Relaxed structures: TiNbGe

Films of TiNbGe with (10-10) faces were cut to different thicknesses. Each has the bulk's composition, and bare surfaces. Indices refer to the conventional cell of the ordered crystal (P-62m). The in-plane lattice was held at the bulk's, and all atoms relaxed.

TiNbGe (P-62m), relaxed in PBEsol:
{"group": "P-62m", "cell": {"a": 6.849, "c": 3.563}, "sites": [["Ge", "1b", 0, 0, 0.5], ["Ge", "2c", "1/3", "2/3", 0], ["Nb", "3g", 0, 0.4148, 0.5], ["Ti", "3f", 0, 0.7447, 0]]}

The (10-10) surface of TiNbGe (P-62m), 5.9 Å film, relaxed in r2SCAN:
9
Lattice="6.8885 0 0 0 3.6024 0 0 0 17.9192" pbc="T T F"
Nb 1.992 1.801 6.785
Ge 6.886 0 6.994
Ti 4.279 0 7.287
Ti 1.776 0 8.96
Ge 3.572 1.801 8.96
Nb 6.225 1.801 8.96
Ti 4.279 0 10.632
Ge 6.886 0 10.925
Nb 1.992 1.801 11.134

The (10-10) surface of TiNbGe (P-62m), 5.9 Å film, relaxed in PBEsol:
9
Lattice="6.849 0 0 0 3.5631 0 0 0 17.9192" pbc="T T F"
Nb 1.989 1.782 6.81
Ge 6.844 0 6.99
Ti 4.261 0 7.296
Ti 1.752 0 8.96
Ge 3.55 1.782 8.96
Nb 6.18 1.782 8.96
Ti 4.261 0 10.623
Ge 6.844 0 10.929
Nb 1.989 1.782 11.109

The (10-10) surface of TiNbGe (P-62m), 11.9 Å film, relaxed in r2SCAN:
18
Lattice="6.8885 0 0 0 3.6024 0 0 0 23.8515" pbc="T T F"
Nb 1.944 1.801 6.754
Ge 6.809 0 6.967
Ti 4.246 0 7.221
Ti 1.726 0 8.877
Ge 3.534 1.801 8.879
Nb 6.265 1.801 9.033
Ti 4.346 0 10.448
Ge 0.049 0 10.934
Nb 2.079 1.801 11.386
Nb 5.523 1.801 12.466
Ge 3.493 0 12.917
Ti 0.902 0 13.404
Nb 2.821 1.801 14.818
Ti 5.17 0 14.975
Ge 0.09 1.801 14.973
Ti 0.802 0 16.631
Ge 3.365 0 16.884
Nb 5.389 1.801 17.097

The (10-10) surface of TiNbGe (P-62m), 11.9 Å film, relaxed in PBEsol:
18
Lattice="6.849 0 0 0 3.5631 0 0 0 23.8515" pbc="T T F"
Nb 1.93 1.782 6.79
Ge 6.758 0 6.992
Ti 4.205 0 7.22
Ti 1.708 0 8.896
Ge 3.519 1.782 8.889
Nb 6.232 1.782 9.063
Ti 4.333 0 10.449
Ge 0.058 0 10.951
Nb 2.078 1.782 11.381
Nb 5.503 1.782 12.47
Ge 3.483 0 12.9
Ti 0.909 0 13.403
Nb 2.807 1.782 14.789
Ti 5.133 0 14.956
Ge 0.094 1.782 14.963
Ti 0.78 0 16.632
Ge 3.333 0 16.86
Nb 5.354 1.782 17.061

The (10-10) surface of TiNbGe (P-62m), 17.8 Å film, relaxed in r2SCAN:
27
Lattice="6.8885 0 0 0 3.6024 0 0 0 29.7838" pbc="T T F"
Nb 1.893 1.801 6.725
Ge 6.754 0 6.957
Ti 4.188 0 7.157
Ti 1.688 0 8.847
Ge 3.51 1.801 8.831
Nb 6.251 1.801 9.053
Ti 4.323 0 10.401
Ge 0.035 0 10.927
Nb 2.071 1.801 11.397
Nb 5.527 1.801 12.463
Ge 3.511 0 12.895
Ti 0.946 0 13.365
Ti 5.195 0 14.892
Ge 0.069 1.801 14.892
Nb 2.895 1.801 14.892
Ti 0.946 0 16.419
Ge 3.511 0 16.889
Nb 5.527 1.801 17.32
Nb 2.071 1.801 18.386
Ge 0.035 0 18.857
Ti 4.323 0 19.382
Nb 6.251 1.801 20.731
Ti 1.688 0 20.937
Ge 3.51 1.801 20.953
Ti 4.188 0 22.626
Ge 6.754 0 22.826
Nb 1.893 1.801 23.059

The (10-10) surface of TiNbGe (P-62m), 17.8 Å film, relaxed in PBEsol:
27
Lattice="6.849 0 0 0 3.5631 0 0 0 29.7838" pbc="T T F"
Nb 1.891 1.782 6.785
Ge 6.719 0 6.998
Ti 4.163 0 7.193
Ti 1.678 0 8.891
Ge 3.497 1.782 8.871
Nb 6.214 1.782 9.082
Ti 4.302 0 10.436
Ge 0.035 0 10.951
Nb 2.056 1.782 11.413
Nb 5.493 1.782 12.474
Ge 3.486 0 12.906
Ti 0.939 0 13.372
Ti 5.156 0 14.892
Ge 0.063 1.782 14.892
Nb 2.877 1.782 14.892
Ti 0.939 0 16.412
Ge 3.486 0 16.877
Nb 5.493 1.782 17.31
Nb 2.056 1.782 18.37
Ge 0.035 0 18.833
Ti 4.302 0 19.348
Nb 6.214 1.782 20.702
Ti 1.678 0 20.893
Ge 3.497 1.782 20.913
Ti 4.163 0 22.591
Ge 6.719 0 22.786
Nb 1.891 1.782 22.999
